Relaxed structures: Rb2KTeH

A uniaxial stress strained Rb2KTeH along [100]. Positive strain is tensile. The atoms and the rest of the lattice relaxed, so that the only stress is the imposed one.

Rb2KTeH (P4/mmm), relaxed in SG4 (VASP):
{"group": "P4/mmm", "cell": {"a": 5.525, "c": 5.403}, "sites": [["H", "1b", 0, 0, 0.5], ["K", "1a", 0, 0, 0], ["Rb", "2e", 0, 0.5, 0.5], ["Te", "1c", 0.5, 0.5, 0]]}

Rb2KTeH (P4/mmm), relaxed in WC (GPAW):
{"group": "P4/mmm", "cell": {"a": 5.506, "c": 5.379}, "sites": [["H", "1b", 0, 0, 0.5], ["K", "1a", 0, 0, 0], ["Rb", "2e", 0, 0.5, 0.5], ["Te", "1c", 0.5, 0.5, 0]]}

Rb2KTeH (P4/mmm), relaxed in r2SCAN+D3(BJ)-ATM (our DFT code):
{"group": "P4/mmm", "cell": {"a": 5.514, "c": 5.407}, "sites": [["H", "1b", 0, 0, 0.5], ["K", "1a", 0, 0, 0], ["Rb", "2e", 0, 0.5, 0.5], ["Te", "1c", 0.5, 0.5, 0]]}

Rb2KTeH (P4/mmm), +1% uniaxial strain along [100], relaxed in r2SCAN (our DFT code):
{"group": "Pmmm", "cell": {"a": 5.439, "b": 5.563, "c": 5.62}, "sites": [["H", "1b", 0.5, 0, 0], ["K", "1a", 0, 0, 0], ["Rb", "1d", 0.5, 0, 0.5], ["Rb", "1f", 0.5, 0.5, 0], ["Te", "1g", 0, 0.5, 0.5]]}

Rb2KTeH (P4/mmm), +1% uniaxial strain along [100], relaxed in PBEsol (our DFT code):
{"group": "Pmmm", "cell": {"a": 5.365, "b": 5.499, "c": 5.557}, "sites": [["H", "1b", 0.5, 0, 0], ["K", "1a", 0, 0, 0], ["Rb", "1d", 0.5, 0, 0.5], ["Rb", "1f", 0.5, 0.5, 0], ["Te", "1g", 0, 0.5, 0.5]]}

Rb2KTeH (P4/mmm), +1% uniaxial strain along [100], relaxed in SG4 (VASP):
{"group": "Pmmm", "cell": {"a": 5.39, "b": 5.523, "c": 5.582}, "sites": [["H", "1b", 0.5, 0, 0], ["K", "1a", 0, 0, 0], ["Rb", "1d", 0.5, 0, 0.5], ["Rb", "1f", 0.5, 0.5, 0], ["Te", "1g", 0, 0.5, 0.5]]}

Rb2KTeH (P4/mmm), +1% uniaxial strain along [100], relaxed in WC (GPAW):
{"group": "Pmmm", "cell": {"a": 5.366, "b": 5.504, "c": 5.563}, "sites": [["H", "1b", 0.5, 0, 0], ["K", "1a", 0, 0, 0], ["Rb", "1d", 0.5, 0, 0.5], ["Rb", "1f", 0.5, 0.5, 0], ["Te", "1g", 0, 0.5, 0.5]]}

Rb2KTeH (P4/mmm), +1% uniaxial strain along [100], relaxed in r2SCAN+D3(BJ)-ATM (our DFT code):
{"group": "Pmmm", "cell": {"a": 5.394, "b": 5.513, "c": 5.571}, "sites": [["H", "1b", 0.5, 0, 0], ["K", "1a", 0, 0, 0], ["Rb", "1d", 0.5, 0, 0.5], ["Rb", "1f", 0.5, 0.5, 0], ["Te", "1g", 0, 0.5, 0.5]]}

Rb2KTeH (P4/mmm), +2% uniaxial strain along [100], relaxed in r2SCAN (our DFT code):
{"group": "Pmmm", "cell": {"a": 5.428, "b": 5.56, "c": 5.676}, "sites": [["H", "1b", 0.5, 0, 0], ["K", "1a", 0, 0, 0], ["Rb", "1d", 0.5, 0, 0.5], ["Rb", "1f", 0.5, 0.5, 0], ["Te", "1g", 0, 0.5, 0.5]]}

Rb2KTeH (P4/mmm), +2% uniaxial strain along [100], relaxed in PBEsol (our DFT code):
{"group": "Pmmm", "cell": {"a": 5.355, "b": 5.496, "c": 5.612}, "sites": [["H", "1b", 0.5, 0, 0], ["K", "1a", 0, 0, 0], ["Rb", "1d", 0.5, 0, 0.5], ["Rb", "1f", 0.5, 0.5, 0], ["Te", "1g", 0, 0.5, 0.5]]}

Rb2KTeH (P4/mmm), +2% uniaxial strain along [100], relaxed in SG4 (VASP):
{"group": "Pmmm", "cell": {"a": 5.38, "b": 5.521, "c": 5.637}, "sites": [["H", "1b", 0.5, 0, 0], ["K", "1a", 0, 0, 0], ["Rb", "1d", 0.5, 0, 0.5], ["Rb", "1f", 0.5, 0.5, 0], ["Te", "1g", 0, 0.5, 0.5]]}

Rb2KTeH (P4/mmm), +2% uniaxial strain along [100], relaxed in WC (GPAW):
{"group": "Pmmm", "cell": {"a": 5.355, "b": 5.502, "c": 5.618}, "sites": [["H", "1b", 0.5, 0, 0], ["K", "1a", 0, 0, 0], ["Rb", "1d", 0.5, 0, 0.5], ["Rb", "1f", 0.5, 0.5, 0], ["Te", "1g", 0, 0.5, 0.5]]}

Rb2KTeH (P4/mmm), +2% uniaxial strain along [100], relaxed in r2SCAN+D3(BJ)-ATM (our DFT code):
{"group": "Pmmm", "cell": {"a": 5.383, "b": 5.511, "c": 5.626}, "sites": [["H", "1b", 0.5, 0, 0], ["K", "1a", 0, 0, 0], ["Rb", "1d", 0.5, 0, 0.5], ["Rb", "1f", 0.5, 0.5, 0], ["Te", "1g", 0, 0.5, 0.5]]}

Rb2KTeH (P4/mmm), +3% uniaxial strain along [100], relaxed in r2SCAN (our DFT code):
{"group": "Pmmm", "cell": {"a": 5.418, "b": 5.558, "c": 5.731}, "sites": [["H", "1b", 0.5, 0, 0], ["K", "1a", 0, 0, 0], ["Rb", "1d", 0.5, 0, 0.5], ["Rb", "1f", 0.5, 0.5, 0], ["Te", "1g", 0, 0.5, 0.5]]}

Rb2KTeH (P4/mmm), +3% uniaxial strain along [100], relaxed in PBEsol (our DFT code):
{"group": "Pmmm", "cell": {"a": 5.344, "b": 5.494, "c": 5.667}, "sites": [["H", "1b", 0.5, 0, 0], ["K", "1a", 0, 0, 0], ["Rb", "1d", 0.5, 0, 0.5], ["Rb", "1f", 0.5, 0.5, 0], ["Te", "1g", 0, 0.5, 0.5]]}

Rb2KTeH (P4/mmm), +3% uniaxial strain along [100], relaxed in SG4 (VASP):
{"group": "Pmmm", "cell": {"a": 5.37, "b": 5.519, "c": 5.693}, "sites": [["H", "1b", 0.5, 0, 0], ["K", "1a", 0, 0, 0], ["Rb", "1d", 0.5, 0, 0.5], ["Rb", "1f", 0.5, 0.5, 0], ["Te", "1g", 0, 0.5, 0.5]]}

Rb2KTeH (P4/mmm), +3% uniaxial strain along [100], relaxed in WC (GPAW):
{"group": "Pmmm", "cell": {"a": 5.345, "b": 5.5, "c": 5.673}, "sites": [["H", "1b", 0.5, 0, 0], ["K", "1a", 0, 0, 0], ["Rb", "1d", 0.5, 0, 0.5], ["Rb", "1f", 0.5, 0.5, 0], ["Te", "1g", 0, 0.5, 0.5]]}

Rb2KTeH (P4/mmm), +3% uniaxial strain along [100], relaxed in r2SCAN+D3(BJ)-ATM (our DFT code):
{"group": "Pmmm", "cell": {"a": 5.373, "b": 5.509, "c": 5.681}, "sites": [["H", "1b", 0.5, 0, 0], ["K", "1a", 0, 0, 0], ["Rb", "1d", 0.5, 0, 0.5], ["Rb", "1f", 0.5, 0.5, 0], ["Te", "1g", 0, 0.5, 0.5]]}

Rb2KTeH (P4/mmm), +3% uniaxial strain along [100], other dimensions held, relaxed in r2SCAN (our DFT code):
{"group": "Pmmm", "cell": {"a": 5.451, "b": 5.564, "c": 5.731}, "sites": [["H", "1b", 0.5, 0, 0], ["K", "1a", 0, 0, 0], ["Rb", "1d", 0.5, 0, 0.5], ["Rb", "1f", 0.5, 0.5, 0], ["Te", "1g", 0, 0.5, 0.5]]}

Rb2KTeH (P4/mmm), +3% uniaxial strain along [100], other dimensions held, relaxed in PBEsol (our DFT code):
{"group": "Pmmm", "cell": {"a": 5.377, "b": 5.502, "c": 5.667}, "sites": [["H", "1b", 0.5, 0, 0], ["K", "1a", 0, 0, 0], ["Rb", "1d", 0.5, 0, 0.5], ["Rb", "1f", 0.5, 0.5, 0], ["Te", "1g", 0, 0.5, 0.5]]}

Rb2KTeH (P4/mmm), +3% uniaxial strain along [100], other dimensions held, relaxed in SG4 (VASP):
{"group": "Pmmm", "cell": {"a": 5.401, "b": 5.527, "c": 5.693}, "sites": [["H", "1b", 0.5, 0, 0], ["K", "1a", 0, 0, 0], ["Rb", "1d", 0.5, 0, 0.5], ["Rb", "1f", 0.5, 0.5, 0], ["Te", "1g", 0, 0.5, 0.5]]}

Rb2KTeH (P4/mmm), +3% uniaxial strain along [100], other dimensions held, relaxed in WC (GPAW):
{"group": "Pmmm", "cell": {"a": 5.376, "b": 5.508, "c": 5.673}, "sites": [["H", "1b", 0.5, 0, 0], ["K", "1a", 0, 0, 0], ["Rb", "1d", 0.5, 0, 0.5], ["Rb", "1f", 0.5, 0.5, 0], ["Te", "1g", 0, 0.5, 0.5]]}

Rb2KTeH (P4/mmm), +3% uniaxial strain along [100], other dimensions held, relaxed in r2SCAN+D3(BJ)-ATM (our DFT code):
{"group": "Pmmm", "cell": {"a": 5.405, "b": 5.516, "c": 5.681}, "sites": [["H", "1b", 0.5, 0, 0], ["K", "1a", 0, 0, 0], ["Rb", "1d", 0.5, 0, 0.5], ["Rb", "1f", 0.5, 0.5, 0], ["Te", "1g", 0, 0.5, 0.5]]}
